Relaxed structures: Si5C3Ge2

A uniaxial stress strained Si5C3Ge2 along [001]. Positive strain is tensile. Indices refer to the conventional cell of the ordered crystal (Cm). The atoms and the rest of the lattice relaxed, so that the only stress is the imposed one.

Si5C3Ge2 (Cm), +1.2% uniaxial strain along [001], relaxed in PBEsol (GPAW):
{"group": "Cm", "cell": {"a": 12.01, "b": 3.153, "c": 8.752, "beta": 123.04}, "sites": [["C", "2a", 0.1853, 0, 0.8237], ["C", "2a", 0.3069, 0.5, 0.2028], ["C", "2a", 0.4096, 0, 0.5729], ["Ge", "2a", 0.003, 0, 0.0001], ["Ge", "2a", 0.3413, 0, 0.762], ["Si", "2a", 0.0951, 0.5, 0.6926], ["Si", "2a", 0.1307, 0.5, 0.4481], ["Si", "2a", 0.2227, 0, 0.0624], ["Si", "2a", 0.3256, 0.5, 0.4365], ["Si", "2a", 0.48, 0.5, 0.2489]]}

Si5C3Ge2 (Cm), +2.4% uniaxial strain along [001], relaxed in PBEsol (GPAW):
{"group": "Cm", "cell": {"a": 12.132, "b": 3.108, "c": 8.856, "beta": 123.53}, "sites": [["C", "2a", 0.1848, 0, 0.8268], ["C", "2a", 0.3071, 0.5, 0.2034], ["C", "2a", 0.4118, 0, 0.5714], ["Ge", "2a", 0.0016, 0, 0.9982], ["Ge", "2a", 0.3369, 0, 0.7552], ["Si", "2a", 0.0953, 0.5, 0.6953], ["Si", "2a", 0.1365, 0.5, 0.4567], ["Si", "2a", 0.2209, 0, 0.0614], ["Si", "2a", 0.3275, 0.5, 0.4361], ["Si", "2a", 0.4777, 0.5, 0.2456]]}

Si5C3Ge2 (Cm), +3.6% uniaxial strain along [001], relaxed in PBEsol (GPAW):
{"group": "Cm", "cell": {"a": 12.184, "b": 3.094, "c": 8.96, "beta": 123.94}, "sites": [["C", "2a", 0.1848, 0, 0.8282], ["C", "2a", 0.3069, 0.5, 0.2033], ["C", "2a", 0.4126, 0, 0.5697], ["Ge", "2a", 0.0011, 0, 0.9987], ["Ge", "2a", 0.3357, 0, 0.7538], ["Si", "2a", 0.0956, 0.5, 0.6966], ["Si", "2a", 0.1384, 0.5, 0.4594], ["Si", "2a", 0.2201, 0, 0.0605], ["Si", "2a", 0.3279, 0.5, 0.4352], ["Si", "2a", 0.4769, 0.5, 0.2448]]}

Si5C3Ge2 (Cm), +3.6% uniaxial strain along [001], other dimensions held, relaxed in PBEsol (GPAW):
{"group": "Cm", "cell": {"a": 12.079, "b": 3.165, "c": 8.96, "beta": 123.38}, "sites": [["C", "2a", 0.0884, 0.5, 0.4324], ["C", "2a", 0.1935, 0, 0.7978], ["C", "2a", 0.3164, 0.5, 0.1735], ["Ge", "2a", 0.1619, 0.5, 0.2417], ["Ge", "2a", 0.4993, 0.5, 0.0008], ["Si", "2a", 0.0202, 0, 0.7515], ["Si", "2a", 0.1725, 0, 0.5648], ["Si", "2a", 0.2789, 0.5, 0.9384], ["Si", "2a", 0.3651, 0, 0.5456], ["Si", "2a", 0.4039, 0, 0.3035]]}
